Orthorhombic CuAl5 from first principles

The starting structure is that of Al (Fm-3m), with 1/6 of the Al replaced by Cu in one ordered arrangement.

We optimised the atoms and lattice with plane-wave PBEsol in VASP, keeping the symmetry. For comparison we relaxed it with the machine-learned potential PET-MAD-S 1.6.

Computing times, on virtual CPUs of a shared server
Method | k-points | One run
PBEsol (VASP) | 9×9×9 | 3 min on 1 CPU
PET-MAD-S 1.6 | n/a | under 1 s on 1 CPU
One run is the wall time to compute the 6-atom cell from scratch, at fixed geometry with those k-points, plus any analysis of its bands, orbitals and charges, which differs between methods.

The density of states is a broadened average over interpolated bands, and can be 20% or more from the value at the Fermi level itself.

{"space_group": "Cmmm (No. 65)", "abc_angstrom": [3.945, 11.756, 3.939], "angles": [90, 90, 90], "sites": [["Al", "2c", 0, 0.5, 0.5], ["Al", "4i", 0, 0.3385, 0], ["Al", "4j", 0, 0.1629, 0.5], ["Cu", "2a", 0, 0, 0]]}

At 0 K, PBEsol finds no imaginary vibration at the zone centre.

Formation energy (eV/atom): PBEsol gives −0.034, PET-MAD-S 1.6 gives −0.044
Volume per atom (Å³): PBEsol gives 15.22, PET-MAD-S 1.6 gives 14.97
Bulk modulus (GPa): PET-MAD-S 1.6 gives 98
Density of states at E_F (states/eV per atom): PBEsol gives 0.37
Highest phonon at Γ (cm⁻¹): PBEsol gives 329, PET-MAD-S 1.6 gives 354

It has no band gap in PBEsol, and the states at the Fermi level are mainly Al p and Al s. The force field EAM disagrees on the bulk modulus, giving 148 GPa.